Crystal record: CaSnP2O8 (C2/m)

The starting structure is a calculated one, made by putting other elements into a structure from the Materials Project or the Crystallography Open Database and relaxing it with the learned potential PET-OMat.

Method
We optimised the atoms and lattice with plane-wave HSE06 in our DFT code, keeping the symmetry. We then ran RPA@r2SCAN (VASP) on the result. For comparison we relaxed it with r2SCAN (our DFT code).

Computing times, on virtual CPUs of a shared AMD EPYC server
Method | k-points | One run
HSE06 (our DFT code) | 5×5×3 | 42 s on 2 CPUs
HSE06 (VASP) | 4×4×3 | not given
r2SCAN (our DFT code) | 5×5×3 | 34 s on 1 CPU
r2SCAN+D3(BJ)-ATM (our DFT code) | 5×5×3 | 20 s on 1 CPU
TPSSh (VASP) | 3×3×2 | not given
RPA@r2SCAN (VASP) | n/a | not given
HSE06+BSE (VASP) | 7×7×4 | not given
One run is the wall time to compute the 12-atom cell from scratch, at fixed geometry with those k-points, plus any analysis of its bands, orbitals and charges, which differs between methods. Semilocal runs correct the energies, forces and stresses of HSE06 (VASP) for a coarse k-mesh, and a single run's time leaves them out. The time of a method with +BSE in its name includes its semilocal bands and screening, but not the run whose gap it borrows. The RPA's time for a cell covers about twenty starts of its program, on the primitive cell and several k-meshes, which count as one run.

The formation energy's elemental references include orthorhombic P. The RPA's numerical error is about 5 meV per atom in a crystal with a clear gap and 15 in one without, or at times three times that, so it doesn't resolve smaller differences.

Structure
The crystal is monoclinic (C2/m). Its primitive cell in POSCAR format:
CaSnP2O8
1.0
4.0344 -2.6357 -0.007
4.0344 2.6357 -0.007
-0.0875 0 7.22
O P Ca Sn
8 2 1 1
Direct
0.2432 0.2432 0.5547
0.7568 0.7568 0.4453
0.2746 0.2746 0.9095
0.7254 0.7254 0.0905
0.7718 0.2901 0.2884
0.2282 0.7099 0.7116
0.7099 0.2282 0.7116
0.2901 0.7718 0.2884
0.3571 0.3571 0.7257
0.6429 0.6429 0.2743
0 0 0
0 0 0.5

Properties
Method | Band gap (eV) | Formation energy (eV/atom) | Volume per atom (Å³) | Harmonic-mean electron mass (m_e)
HSE06 | 5.53 | −2.439 | 12.80 | n/a
r2SCAN | 4.36 | −2.552 | 12.62 | 0.658
RPA@r2SCAN | n/a | −2.544 | n/a | n/a

In HSE06 the gap is indirect; the valence edge is mainly O p; the conduction edge is mainly Sn s, O s and O p. TASK in the program GPAW has no result, as it didn't converge within the allowed steps. Excitons were added by the Bethe-Salpeter equation (HSE06+BSE, in VASP), on PBEsol bands moved rigidly to the gap of HSE06. In tests, such excitons' binding energies lay up to 35% above those of published calculations. The ions are held still. In a polar crystal their screening weakens the real binding, at times severalfold if it is well under 1 eV. The equation's k-mesh and limited bands can put its refractive index 5% off, or 10% near the absorption edge. HSE06's gap is often 1 to 3 eV too narrow in a wide-gap crystal, and about 1 eV in a thin film, which puts the excitons too low by as much, and an index up to 15% too high. In HSE06+BSE, the lowest direct exciton's binding energy is 0.98 eV and the mean refractive index at 589 nm is 1.74. The binding energy counts from the smallest direct gap, and that exciton is dark or weak.

Stability
At 0 K, PBEsol in our DFT code finds it unstable, with imaginary vibration at the zone centre (down to 38i cm⁻¹).